Crystal record: BeZnMg6S8 (Amm2)

This crystal was built from BeHg3S4 (I-42m) by replacing Hg by Mg, then replacing 50% of the Be by Zn in an ordered pattern.

How was it computed?
The geometry is from HSE06 (VASP, 450 eV cutoff) under symmetry constraints. Single-point runs followed with G0W0@HSE06 (VASP).

Computing times, on virtual CPUs of a shared Intel Xeon server
Method | k-points | One run
HSE06 (VASP) | 3×3×2 | not given
r2SCAN (VASP) | 5×5×4 | not given
TPSS (Quantum ESPRESSO) | 5×5×4 | 6.4 min on 16 CPUs
r2SCAN50 (VASP) | 3×3×2 | not given
G0W0@HSE06 (VASP) | 2×2×2 | not given
evGW0@PBEsol (VASP) | 2×2×2 | not given
One run is the wall time to compute the 16-atom cell from scratch, at fixed geometry with those k-points, plus any analysis of its bands, orbitals and charges, which differs between methods. Semilocal runs correct the energies, forces and stresses of HSE06 (VASP) for a coarse k-mesh, and a single run's time leaves them out.

The G0W0@HSE06 gap is rough, as its basis and k-mesh aren't fully converged. The formation energy's elemental references include the S8 molecule. The HSE06 k-mesh is coarse, which can put its gap about 0.05 eV off. A review of the runs doubts the band gap from LDA (GPAW) and LDA (GPAW, local orbitals), as the result may owe much to the strain of another method's geometry.

Where are the atoms?
data_BeZnMg6S8
_symmetry_space_group_name_H-M 'Amm2'
_symmetry_Int_Tables_number 38
_cell_length_a 7.835
_cell_length_b 7.831
_cell_length_c 11.003
_cell_angle_alpha 90
_cell_angle_beta 90
_cell_angle_gamma 90
loop_
_atom_site_label
_atom_site_fract_x
_atom_site_fract_y
_atom_site_fract_z
Zn1 0 0 0.4985
Be1 0.5 0 0.0019
S1 0.2438 0 0.6215
S2 0.2749 0 0.1158
S3 0 0.243 0.3741
S4 0.5 0.274 0.3883
Mg1 0 0 0.0008
Mg2 0.5 0 0.4987
Mg3 0.2569 0.2501 0.2502

What is known of its stability?
At 0 K, SG4 in the program VASP finds no imaginary vibration at the zone centre. Its HSE06 energy of mixing from BeMg3S4 and ZnMg3S4 in the I-42m structure is +6 meV/atom.

What does the calculation predict?
Method | Band gap (eV) | Formation energy (eV/atom) | Volume per atom (Å³) | Harmonic-mean electron mass (m_e)
HSE06 | 4.43 | −1.396 | 21.10 | 0.260
G0W0@HSE06 | 5.29 | n/a | n/a | n/a

In HSE06 the gap is direct in this ordered cell; the valence edge is mainly S p; the conduction edge is mainly S s and Mg s. The self-consistent evGW0@PBEsol in the program VASP gives a band gap of 4.99 eV. r2SCAN50 typically makes a semiconductor's gap 2.2 eV too wide. The hybrid r2SCAN50 in the program VASP disagrees on the band gap, giving 6.99 eV. Local-orbital LDA in the program GPAW disagrees on the band gap, giving 3.00 eV. GLLB-SC in the program GPAW has no result, as it didn't converge within the allowed steps.